Relaxed structures: FeCr2Se4

Films of FeCr2Se4 with (010) faces were cut to different thicknesses. Each has the bulk's composition, and bare surfaces. The in-plane lattice was held at the bulk's, and all atoms relaxed.

FeCr2Se4 (C2/m), spin-polarized, relaxed in r2SCAN:
{"group": "C2/m", "cell": {"a": 13.243, "b": 3.715, "c": 6.404, "beta": 118.57}, "sites": [["Cr", "4i", 0.2451, 0.5, 0.7563], ["Fe", "2a", 0, 0, 0], ["Se", "4i", 0.1274, 0, 0.7981], ["Se", "4i", 0.1312, 0.5, 0.2955]]}

The (010) surface of FeCr2Se4 (C2/m), 3.6 Å film, spin-polarized, relaxed in r2SCAN:
14
Lattice="11.6276 0.207 0 -0.0731 6.4046 0 0 0 14.7941" pbc="T T F"
Se 7.318 1.877 6.099
Se 4.236 4.735 6.099
Se 1.612 1.393 6.219
Se 9.942 5.219 6.219
Cr 2.64 3.344 7.298
Cr 8.915 3.268 7.298
Fe 0 0 7.421
Fe 5.777 3.306 7.373
Cr 8.49 0.245 7.496
Cr 3.064 6.366 7.496
Se 4.165 1.913 8.575
Se 7.389 4.698 8.575
Se 10.087 1.636 8.695
Se 1.468 4.975 8.695

The (010) surface of FeCr2Se4 (C2/m), 3.6 Å film, spin-polarized, relaxed in PBEsol:
14
Lattice="10.6069 0 0 -0.177 6.1956 0 0 0 14.7941" pbc="T T F"
Se 1.275 1.506 6.205
Se 9.155 4.69 6.205
Se 6.484 1.558 6.325
Se 3.946 4.638 6.325
Fe 0 0 7.346
Cr 2.655 0.002 7.375
Cr 2.56 3.095 7.419
Fe 5.215 3.098 7.448
Cr 7.87 3.1 7.419
Cr 7.775 6.193 7.375
Se 9.338 1.54 8.47
Se 1.092 4.656 8.47
Se 3.94 1.592 8.589
Se 6.49 4.604 8.589

The (010) surface of FeCr2Se4 (C2/m), 5.4 Å film, spin-polarized, relaxed in r2SCAN:
21
Lattice="11.6276 0.207 0 -0.0731 6.4046 0 0 0 16.5883" pbc="T T F"
Se 7.63 2.083 6.194
Se 3.924 4.529 6.194
Se 1.678 0.767 6.534
Se 9.876 5.845 6.534
Fe 5.777 3.306 7.083
Cr 2.797 2.715 7.261
Cr 8.757 3.897 7.261
Fe 0 0 8.294
Cr 8.642 0.799 8.294
Se 4.641 1.455 8.294
Se 10.415 2.552 8.294
Se 1.14 4.06 8.294
Se 6.914 5.157 8.294
Cr 2.912 5.813 8.294
Cr 2.797 2.715 9.328
Cr 8.757 3.897 9.328
Fe 5.777 3.306 9.505
Se 1.678 0.767 10.054
Se 9.876 5.845 10.054
Se 7.63 2.083 10.394
Se 3.924 4.529 10.394

The (010) surface of FeCr2Se4 (C2/m), 5.4 Å film, spin-polarized, relaxed in PBEsol (doubtful):
21
Lattice="10.6069 0 0 -0.177 6.1956 0 0 0 16.5883" pbc="T T F"
Se 6.827 1.61 6.251
Se 3.603 4.585 6.251
Se 1.413 0.851 6.573
Se 9.017 5.345 6.573
Fe 5.215 3.098 7.014
Cr 2.651 2.738 7.312
Cr 7.779 3.458 7.312
Fe 0 0 8.294
Cr 7.937 0.356 8.294
Se 4.44 1.389 8.294
Se 9.545 2.153 8.294
Se 0.885 4.043 8.294
Se 5.99 4.806 8.294
Cr 2.493 5.839 8.294
Cr 2.651 2.738 9.277
Cr 7.779 3.458 9.277
Fe 5.215 3.098 9.574
Se 1.413 0.851 10.015
Se 9.017 5.345 10.015
Se 6.827 1.61 10.338
Se 3.603 4.585 10.338

The (010) surface of FeCr2Se4 (C2/m), 7.2 Å film, spin-polarized, relaxed in r2SCAN:
28
Lattice="11.6276 0.207 0 -0.0731 6.4046 0 0 0 18.3824" pbc="T T F"
Se 7.324 1.609 6.199
Se 4.231 5.003 6.199
Se 1.616 0.989 6.321
Se 9.938 5.622 6.321
Cr 2.749 3.102 6.729
Cr 8.805 3.509 6.729
Fe 5.777 3.306 6.892
Fe 0 0 7.958
Cr 8.608 0.32 8.121
Cr 2.946 6.292 8.121
Se 10.164 2.288 8.312
Se 1.39 4.323 8.312
Se 4.241 2.16 8.442
Se 7.313 4.451 8.442
Se 1.536 1.145 9.94
Se 10.019 5.466 9.94
Se 7.241 1.224 10.07
Se 4.314 5.387 10.07
Cr 8.797 3.193 10.262
Cr 2.758 3.418 10.262
Fe 5.777 3.306 10.424
Fe 0 0 11.491
Cr 3.028 0.204 11.654
Cr 8.527 6.408 11.654
Se 4.161 2.317 12.061
Se 7.394 4.295 12.061
Se 10.081 1.904 12.184
Se 1.473 4.708 12.184

The (010) surface of FeCr2Se4 (C2/m), 7.2 Å film, spin-polarized, relaxed in PBEsol:
28
Lattice="10.6069 0 0 -0.177 6.1956 0 0 0 18.3824" pbc="T T F"
Se 6.485 1.339 6.268
Se 3.945 4.857 6.268
Se 1.353 0.981 6.471
Se 9.077 5.214 6.471
Cr 2.5 3.067 6.874
Cr 7.93 3.129 6.874
Fe 5.215 3.098 7.054
Cr 7.835 0.233 8.035
Cr 2.595 5.962 8.035
Fe 0 0 8.332
Se 3.883 1.965 8.429
Se 9.386 2.062 8.389
Se 1.044 4.134 8.389
Se 6.547 4.231 8.429
Se 6.436 1.036 9.993
Se 1.332 1.133 9.953
Se 9.098 5.063 9.953
Se 3.994 5.16 9.993
Fe 5.215 3.098 10.051
Cr 7.987 2.864 10.348
Cr 2.443 3.331 10.348
Fe 0 0 11.329
Cr 2.715 0.031 11.509
Cr 7.715 6.165 11.509
Se 3.862 2.116 11.912
Se 6.568 4.079 11.912
Se 9.336 1.759 12.115
Se 1.093 4.436 12.115

The (010) surface of FeCr2Se4 (C2/m), 9.0 Å film, spin-polarized, relaxed in r2SCAN:
35
Lattice="11.6276 0.207 0 -0.0731 6.4046 0 0 0 20.1766" pbc="T T F"
Se 7.362 1.737 6.234
Se 4.193 4.874 6.234
Se 1.58 0.833 6.341
Se 9.975 5.779 6.341
Cr 2.713 2.94 6.665
Cr 8.841 3.671 6.665
Fe 5.777 3.306 7.131
Fe 0 0 8.081
Cr 8.693 0.526 8.142
Cr 2.861 6.086 8.142
Se 4.206 1.919 8.34
Se 10.218 2.479 8.251
Se 1.336 4.133 8.251
Se 7.348 4.693 8.34
Se 1.511 0.848 10.088
Se 7.371 1.445 10.088
Cr 2.715 3.107 10.088
Fe 5.777 3.306 10.088
Cr 8.839 3.504 10.088
Se 4.183 5.166 10.088
Se 10.044 5.764 10.088
Se 4.206 1.919 11.836
Se 7.348 4.693 11.836
Se 10.218 2.479 11.925
Se 1.336 4.133 11.925
Cr 8.693 0.526 12.035
Cr 2.861 6.086 12.035
Fe 0 0 12.095
Fe 5.777 3.306 13.045
Cr 2.713 2.94 13.512
Cr 8.841 3.671 13.512
Se 1.58 0.833 13.836
Se 9.975 5.779 13.836
Se 7.362 1.737 13.943
Se 4.193 4.874 13.943

The (010) surface of FeCr2Se4 (C2/m), 9.0 Å film, spin-polarized, relaxed in PBEsol:
35
Lattice="10.6069 0 0 -0.177 6.1956 0 0 0 20.1766" pbc="T T F"
Se 6.508 1.332 6.296
Se 3.922 4.864 6.296
Se 1.409 0.903 6.462
Se 9.021 5.292 6.462
Cr 2.508 3.037 6.838
Cr 7.922 3.158 6.838
Fe 5.215 3.098 7.14
Cr 7.888 0.31 8.128
Cr 2.542 5.886 8.128
Fe 0 0 8.246
Se 9.476 2.118 8.288
Se 0.954 4.078 8.288
Se 3.837 1.879 8.445
Se 6.592 4.316 8.445
Se 1.295 0.848 10.088
Se 6.583 1.136 10.088
Cr 2.353 3.118 10.088
Fe 5.215 3.098 10.088
Cr 8.077 3.078 10.088
Se 3.847 5.059 10.088
Se 9.135 5.347 10.088
Se 3.837 1.879 11.731
Se 6.592 4.316 11.731
Fe 0 0 11.93
Se 9.476 2.118 11.889
Se 0.954 4.078 11.889
Cr 7.888 0.31 12.048
Cr 2.542 5.886 12.048
Fe 5.215 3.098 13.036
Cr 2.508 3.037 13.339
Cr 7.922 3.158 13.339
Se 1.409 0.903 13.714
Se 9.021 5.292 13.714
Se 6.508 1.332 13.881
Se 3.922 4.864 13.881
